Relaxed structures: WMoAl10

In WMoAl10, one Al atom in 30 (site 4 of 5) was replaced by Si, Zn or Ga. All runs used one cell of 36 atoms, in which the atoms and the lattice relaxed.

Si substituting for Al (site 4 of 5) in WMoAl10 (P312), 1 in 30, relaxed in PBE (VASP):
{"group": "R32", "cell": {"a": 8.495, "c": 26.609}, "sites": [["Al", "3b", 0, 0, 0.5], ["Al", "6c", 0, 0, 0.1668], ["Al", "6c", 0, 0, 0.3335], ["Al", "9d", 0, 0.6643, 0], ["Al", "9e", 0, 0.3339, 0.5], ["Al", "18f", 0.107, 0.552, 0.917], ["Al", "18f", 0.1072, 0.5538, 0.2501], ["Al", "18f", 0.1082, 0.5559, 0.5837], ["Mo", "9d", 0, 0.3261, 0], ["Si", "3a", 0, 0, 0], ["W", "9e", 0, 0.6667, 0.5]]}

Zn substituting for Al (site 4 of 5) in WMoAl10 (P312), 1 in 30, relaxed in PBE (VASP):
{"group": "R32", "cell": {"a": 8.511, "c": 26.623}, "sites": [["Al", "3b", 0, 0, 0.5], ["Al", "6c", 0, 0, 0.1658], ["Al", "6c", 0, 0, 0.3333], ["Al", "9d", 0, 0.669, 0], ["Al", "9e", 0, 0.3343, 0.5], ["Al", "18f", 0.1084, 0.5539, 0.2502], ["Al", "18f", 0.1091, 0.556, 0.9167], ["Al", "18f", 0.11, 0.5548, 0.5843], ["Mo", "9d", 0, 0.3387, 0], ["W", "9e", 0, 0.6666, 0.5], ["Zn", "3a", 0, 0, 0]]}

Ga substituting for Al (site 4 of 5) in WMoAl10 (P312), 1 in 30, relaxed in PBE (VASP):
{"group": "R32", "cell": {"a": 8.515, "c": 26.644}, "sites": [["Al", "3b", 0, 0, 0.5], ["Al", "6c", 0, 0, 0.1662], ["Al", "6c", 0, 0, 0.3334], ["Al", "9d", 0, 0.6653, 0], ["Al", "9e", 0, 0.3335, 0.5], ["Al", "18f", 0.1075, 0.5537, 0.2501], ["Al", "18f", 0.1075, 0.5542, 0.5835], ["Al", "18f", 0.108, 0.554, 0.9167], ["Ga", "3a", 0, 0, 0], ["Mo", "9d", 0, 0.3336, 0], ["W", "9e", 0, 0.6668, 0.5]]}
